Crystal record: Ba2SnTeS6 (Pmn21)

Ba2SnTeS6 was modelled from BaTeS3 (Pnma) by replacing 50% of the Te by Sn in an ordered pattern.

Structure relaxed by PBEsol in the program VASP. Also run on that structure: the hybrid HSE06 (VASP) and PBEsol+SOC (GPAW).

Computing times, on virtual CPUs of a shared Intel Xeon server
Method | k-points | One run
PBEsol (VASP) | 3×3×2 | not given
PBEsol+SOC (GPAW) | 3×3×2 | 4.6 min on 6 CPUs
r2SCAN (VASP) | 3×3×2 | not given
mBEEF (VASP) | 3×3×2 | not given
HSE06 (VASP) | 2×2×1 | not given
HSEsol (VASP) | 2×2×1 | not given
One run is the wall time to compute the 20-atom cell from scratch, at fixed geometry with those k-points, plus any analysis of its bands, orbitals and charges, which differs between methods.

The formation energy's elemental references include the S8 molecule. Optical values are for the mean permittivity over polarisations, from direct transitions, broadened by 0.1 eV or more, and lack excitons, local fields and phonons. They have a k-mesh of their own (4×4×4), which can leave them a few per cent off. For HSE06 they come from the transitions of PBEsol, all moved by the difference between the direct gaps, which can jump by a few tenths of an eV where that gap changes its k-point or its bands. The onset of absorption is not the band gap. In tests on known crystals, it was typically 23% too low in PBEsol and 8% too low in r2SCAN, but 9% too high with the hybrid HSE06.

{"space_group": "Pmn21 (No. 31)", "abc_angstrom": [6.887, 6.514, 11.356], "angles": [90, 90, 90], "sites": [["S", "2a", 0, 0.4042, 0.9273], ["S", "2a", 0, 0.8908, 0.5679], ["S", "4b", 0.2456, 0.5951, 0.1611], ["S", "4b", 0.2426, 0.107, 0.3417], ["Sn", "2a", 0, 0.67, 0.749], ["Te", "2a", 0, 0.1674, 0.7505], ["Ba", "2a", 0, 0.501, 0.4126], ["Ba", "2a", 0, 0.0031, 0.0871]]}

Method | Band gap (eV) | Formation energy (eV/atom) | Volume per atom (Å³) | Onset of strong absorption (10 per μm), in eV
PBEsol | 0.65 | −1.017 | 25.47 | 1.54
HSE06 | 1.23 | n/a | n/a | 2.04
PBEsol+SOC | 0.64 | n/a | n/a | n/a

In PBEsol the gap is indirect; the valence edge is mainly S p; the conduction edge is mainly S p and Sn s. The machine-learned potential PET-OMat-S disagrees on the volume per atom, giving 27.55 Å³.

At 0 K, the machine-learned potential PET-OMat-S finds it unstable, with imaginary vibration at the zone centre (down to 33i cm⁻¹). Its PBEsol energy of mixing from BaTeS3 and BaSnS3 in the Pnma structure is +23 meV/atom.